Relaxed structures: WC

Biaxial strain was applied to WC in the (0001) plane. Positive strain is tensile. The atoms and the rest of the lattice relaxed, so that the only stress is the imposed one.

WC (P-6m2), +1% biaxial strain in the (0001) plane, relaxed in PBEsol (our DFT code):
{"group": "P-6m2", "cell": {"a": 2.927, "c": 2.818}, "sites": [["C", "1f", "2/3", "1/3", 0.5], ["W", "1a", 0, 0, 0]]}

WC (P-6m2), +1% biaxial strain in the (0001) plane, relaxed in r2SCAN (our DFT code):
{"group": "P-6m2", "cell": {"a": 2.941, "c": 2.828}, "sites": [["C", "1f", "2/3", "1/3", 0.5], ["W", "1a", 0, 0, 0]]}

WC (P-6m2), +2% biaxial strain in the (0001) plane, relaxed in PBEsol (our DFT code):
{"group": "P-6m2", "cell": {"a": 2.956, "c": 2.808}, "sites": [["C", "1f", "2/3", "1/3", 0.5], ["W", "1a", 0, 0, 0]]}

WC (P-6m2), +2% biaxial strain in the (0001) plane, relaxed in PBE (VASP):
{"group": "P-6m2", "cell": {"a": 2.982, "c": 2.83}, "sites": [["C", "1f", "2/3", "1/3", 0.5], ["W", "1a", 0, 0, 0]]}

WC (P-6m2), +2% biaxial strain in the (0001) plane, relaxed in r2SCAN (our DFT code):
{"group": "P-6m2", "cell": {"a": 2.971, "c": 2.819}, "sites": [["C", "1f", "2/3", "1/3", 0.5], ["W", "1a", 0, 0, 0]]}

WC (P-6m2), +3% biaxial strain in the (0001) plane, relaxed in PBEsol (our DFT code):
{"group": "P-6m2", "cell": {"a": 2.985, "c": 2.797}, "sites": [["C", "1f", "2/3", "1/3", 0.5], ["W", "1a", 0, 0, 0]]}

WC (P-6m2), +3% biaxial strain in the (0001) plane, relaxed in r2SCAN (our DFT code):
{"group": "P-6m2", "cell": {"a": 3.0, "c": 2.809}, "sites": [["C", "1f", "2/3", "1/3", 0.5], ["W", "1a", 0, 0, 0]]}

WC (P-6m2), +3% biaxial strain in the (0001) plane, other dimensions held, relaxed in PBEsol (our DFT code):
{"group": "P-6m2", "cell": {"a": 2.985, "c": 2.828}, "sites": [["C", "1f", "2/3", "1/3", 0.5], ["W", "1a", 0, 0, 0]]}

WC (P-6m2), +3% biaxial strain in the (0001) plane, other dimensions held, relaxed in r2SCAN (our DFT code):
{"group": "P-6m2", "cell": {"a": 3.0, "c": 2.837}, "sites": [["C", "1f", "2/3", "1/3", 0.5], ["W", "1a", 0, 0, 0]]}
